Relaxed structures: ScAlN2

A uniaxial stress strained ScAlN2 along [1-100]. Positive strain is tensile. Indices refer to the conventional cell of the ordered crystal (R3m). On the cubic axes of the simpler crystal in which Al and Sc aren't told apart, [1-100] is of the type <211>. The atoms and the rest of the lattice relaxed, so that the only stress is the imposed one.

ScAlN2 (R3m), -0.5% uniaxial strain along [1-100], relaxed in PBEsol (Quantum ESPRESSO):
{"group": "Cm", "cell": {"a": 5.599, "b": 3.255, "c": 5.705, "beta": 108.86}, "sites": [["Al", "2a", 0.4989, 0, 0.4967], ["N", "2a", 0.3692, 0.5, 0.6072], ["N", "2a", 0.382, 0, 0.1456], ["Sc", "2a", 0.4999, 0.5, 0.0004]]}

ScAlN2 (R3m), +0.5% uniaxial strain along [1-100], relaxed in PBEsol (Quantum ESPRESSO):
{"group": "Cm", "cell": {"a": 5.655, "b": 3.243, "c": 5.716, "beta": 109.48}, "sites": [["Al", "2a", 0.001, 0.5, 0.5031], ["N", "2a", 0.1184, 0.5, 0.8549], ["N", "2a", 0.1311, 0, 0.3929], ["Sc", "2a", 0.4994, 0.5, 0.9991]]}

ScAlN2 (R3m), +1% uniaxial strain along [1-100], relaxed in PBEsol (Quantum ESPRESSO):
{"group": "Cm", "cell": {"a": 5.684, "b": 3.237, "c": 5.721, "beta": 109.78}, "sites": [["Al", "2a", 0.001, 0.5, 0.503], ["N", "2a", 0.1187, 0.5, 0.8552], ["N", "2a", 0.1313, 0, 0.393], ["Sc", "2a", 0.499, 0.5, 0.9988]]}

ScAlN2 (R3m), +1% uniaxial strain along [1-100], other dimensions held, relaxed in PBEsol (Quantum ESPRESSO):
{"group": "Cm", "cell": {"a": 5.684, "b": 3.249, "c": 5.717, "beta": 109.35}, "sites": [["Al", "2a", 0.0014, 0.5, 0.5031], ["N", "2a", 0.1182, 0.5, 0.8552], ["N", "2a", 0.132, 0, 0.3929], ["Sc", "2a", 0.4983, 0.5, 0.9987]]}
